Relaxed structures: RuNiGeSi

Films of RuNiGeSi with (100) faces were cut to different thicknesses. Each has the bulk's composition, and bare surfaces. Indices refer to the conventional cell of the ordered crystal (P21). The in-plane lattice was held at the bulk's, and all atoms relaxed.

The (100) surface of RuNiGeSi (P21), 4.6 Å film, relaxed in r2SCAN (VASP):
8
Lattice="4.7468 0 0 0 4.6351 0 0 0 16.7489" pbc="T T F"
Ge 0.684 3.792 6.559
Ru 3.031 3.014 6.852
Si 1.66 1.423 7.798
Ni 4.118 0.695 7.856
Ni 1.745 4.018 8.893
Si 4.033 3.289 8.951
Ru 0.658 1.698 9.897
Ge 3.058 0.92 10.19

The (100) surface of RuNiGeSi (P21), 4.6 Å film, relaxed in PBEsol (VASP):
8
Lattice="4.7229 0 0 0 4.6263 0 0 0 16.7489" pbc="T T F"
Ge 0.679 3.748 6.567
Ru 3.027 3.021 6.878
Ni 4.084 0.706 7.827
Si 1.655 1.393 7.766
Ni 1.723 3.997 8.922
Si 4.016 3.311 8.983
Ru 0.665 1.682 9.871
Ge 3.041 0.955 10.182

The (100) surface of RuNiGeSi (P21), 9.3 Å film, relaxed in r2SCAN (VASP):
16
Lattice="4.7468 0 0 0 4.6351 0 0 0 21.375" pbc="T T F"
Ge 0.628 3.788 6.457
Ru 2.976 3.062 6.772
Ni 4.112 0.671 7.941
Si 1.637 1.52 7.854
Si 4.023 3.105 8.798
Ni 1.722 4.085 8.832
Ru 0.723 1.718 10.084
Ge 3.166 0.772 10.255
Ge 0.793 3.979 11.12
Ru 3.096 3.034 11.291
Ni 4.096 0.666 12.543
Si 1.65 1.647 12.577
Ni 1.738 4.08 13.434
Si 4.01 3.231 13.521
Ru 0.603 1.689 14.603
Ge 3.001 0.963 14.918

The (100) surface of RuNiGeSi (P21), 9.3 Å film, relaxed in PBEsol (VASP):
16
Lattice="4.7229 0 0 0 4.6263 0 0 0 21.375" pbc="T T F"
Ge 0.628 3.764 6.468
Ru 2.973 3.079 6.785
Ni 4.093 0.687 7.942
Si 1.65 1.512 7.855
Si 3.993 3.103 8.822
Ni 1.683 4.064 8.842
Ru 0.725 1.708 10.091
Ge 3.146 0.77 10.249
Ge 0.785 3.972 11.126
Ru 3.087 3.034 11.284
Ni 4.045 0.678 12.533
Si 1.631 1.639 12.553
Ni 1.732 4.055 13.433
Si 4.011 3.231 13.52
Ru 0.612 1.663 14.59
Ge 2.99 0.979 14.907

The (100) surface of RuNiGeSi (P21), 13.9 Å film, relaxed in r2SCAN (VASP):
24
Lattice="4.7468 0 0 0 4.6351 0 0 0 26.0011" pbc="T T F"
Ge 0.616 3.796 6.48
Ru 2.962 3.063 6.763
Ni 4.084 0.665 7.93
Si 1.638 1.507 7.853
Si 3.998 3.096 8.796
Ni 1.729 4.073 8.845
Ru 0.711 1.721 10.072
Ge 3.16 0.776 10.254
Ge 0.777 3.992 11.119
Ru 3.075 3.04 11.284
Ni 4.103 0.709 12.552
Si 1.627 1.632 12.553
Si 4.001 3.158 13.448
Ni 1.729 4.081 13.449
Ru 0.702 1.75 14.717
Ge 3.15 0.798 14.882
Ge 0.786 4.014 15.747
Ru 3.084 3.069 15.929
Ni 4.103 0.717 17.156
Si 1.625 1.694 17.205
Si 4.011 3.283 18.148
Ni 1.711 4.125 18.071
Ru 0.589 1.727 19.238
Ge 2.989 0.994 19.521

The (100) surface of RuNiGeSi (P21), 13.9 Å film, relaxed in PBEsol (VASP):
24
Lattice="4.7229 0 0 0 4.6263 0 0 0 26.0011" pbc="T T F"
Ge 0.621 3.78 6.491
Ru 2.961 3.074 6.775
Ni 4.067 0.679 7.935
Si 1.643 1.504 7.858
Si 3.974 3.095 8.818
Ni 1.699 4.055 8.855
Ru 0.714 1.714 10.081
Ge 3.14 0.775 10.256
Ge 0.767 3.985 11.124
Ru 3.064 3.041 11.281
Si 1.616 1.632 12.549
Ni 4.07 0.719 12.556
Ni 1.709 4.062 13.445
Si 3.978 3.149 13.452
Ru 0.703 1.74 14.72
Ge 3.129 0.796 14.877
Ge 0.779 4.006 15.745
Ru 3.075 3.067 15.92
Ni 4.061 0.725 17.146
Si 1.612 1.686 17.183
Si 4.005 3.277 18.143
Ni 1.706 4.101 18.066
Ru 0.6 1.707 19.226
Ge 2.982 1 19.51
